Relaxed structures: Ru3IrO8

One point defect at a time was put into Ru3IrO8: O vacancy (site 3 of 3); Ru vacancy (site 2 of 2). The perfect cell has 24 atoms. Its lattice was held, and the atoms relaxed.

Ru3IrO8 (C2/m), relaxed in PBEsol (Quantum ESPRESSO):
{"group": "C2/m", "cell": {"a": 8.933, "b": 6.228, "c": 4.465, "beta": 90.02}, "sites": [["Ir", "2c", 0, 0, 0.5], ["O", "4i", 0.1534, 0.5, 0.8058], ["O", "4i", 0.1541, 0, 0.809], ["O", "8j", 0.0968, 0.2514, 0.3061], ["Ru", "2d", 0, 0.5, 0.5], ["Ru", "4e", 0.25, 0.25, 0]]}

A neutral O vacancy (site 3 of 3) in Ru3IrO8 (C2/m), 24-atom cell, relaxed in PBEsol (Quantum ESPRESSO):
23
Lattice="0 6.2283 0 -4.4658 -3.1142 4.4642 4.4671 3.1142 4.4656" pbc="T T T"
O -0.821 1.555 1.327
O -0.821 4.674 1.327
Ir 0.11 6.228 2.12
Ru 0.011 3.114 2.218
O 0.9 1.554 3.053
O 0.9 4.674 3.053
O -1.393 0 3.628
O -1.379 3.114 3.608
O 3.073 3.114 3.625
O 3.079 6.228 3.613
Ru -2.246 1.599 4.483
Ru 2.219 1.557 4.475
Ru -2.246 4.63 4.483
Ru 2.219 4.671 4.475
O -3.09 0 5.327
O 1.355 3.114 5.342
O 1.369 6.228 5.336
O -0.896 1.58 5.856
O -0.896 4.648 5.856
Ir -0.023 0 6.71
Ru -0.012 3.114 6.727
O 0.846 1.55 7.6
O 0.846 4.678 7.6

A neutral Ru vacancy (site 2 of 2) in Ru3IrO8 (C2/m), 24-atom cell, relaxed in PBEsol (Quantum ESPRESSO):
23
Lattice="0 6.2283 0 -4.4658 -3.1142 4.4642 4.4671 3.1142 4.4656" pbc="T T T"
O -0.791 1.551 1.277
O -0.955 4.677 1.441
Ir 0 0 2.232
Ru 0 3.114 2.232
O 0.956 1.552 3.024
O 0.792 4.677 3.188
O -1.278 2.869 3.511
O -1.322 0.194 3.554
O 3.089 3.114 3.606
O 3.086 6.228 3.617
Ru -2.233 1.557 4.465
Ru 2.234 1.557 4.465
Ru 2.234 4.671 4.465
O 1.382 3.114 5.314
O 1.379 6.228 5.324
O -3.187 0.245 5.418
O -3.143 2.921 5.375
O -0.853 1.561 5.842
O -0.803 4.616 5.895
Ir 0.001 0 6.697
Ru 0.001 3.114 6.697
O 0.805 1.613 7.499
O 0.855 4.667 7.553
